Relaxed structures: PrOI

In PrOI, one I atom in 8 was replaced by Br or Te. All runs used one cell of 24 atoms, in which the atoms and the lattice relaxed.

PrOI (Cmme), spin-polarized, relaxed in rVV10 (VASP):
{"group": "Cmme", "cell": {"a": 5.836, "b": 5.838, "c": 9.087}, "sites": [["I", "4g", 0, 0.25, 0.3349], ["O", "4a", 0.25, 0, 0], ["Pr", "4g", 0, 0.25, 0.8714]]}

PrOI (started in Cmme), spin-polarized, relaxed in r2SCAN+D3(BJ) (our DFT code):
{"group": "P4/nmm", "origin": 2, "cell": {"a": 4.087, "c": 9.117}, "sites": [["I", "2c", 0.25, 0.25, 0.3289], ["O", "2a", 0.25, 0.75, 0], ["Pr", "2c", 0.25, 0.25, 0.8739]]}

Br substituting for I in PrOI (Cmme), 1 in 8, spin-polarized, relaxed in rVV10 (VASP):
{"group": "Fmm2", "cell": {"a": 11.632, "b": 11.638, "c": 18.061}, "sites": [["Br", "4a", 0, 0, 0.8448], ["I", "4a", 0, 0, 0.3309], ["I", "8b", 0.25, 0.25, 0.3306], ["I", "8c", 0, 0.2469, 0.6689], ["I", "8d", 0.2491, 0, 0.6693], ["O", "16e", 0.1249, 0.1249, 0], ["O", "16e", 0.1253, 0.1254, 0.4986], ["Pr", "4a", 0, 0, 0.065], ["Pr", "4a", 0, 0, 0.5632], ["Pr", "8b", 0.25, 0.25, 0.0642], ["Pr", "8c", 0, 0.2487, 0.934], ["Pr", "8d", 0.2487, 0, 0.9339]]}
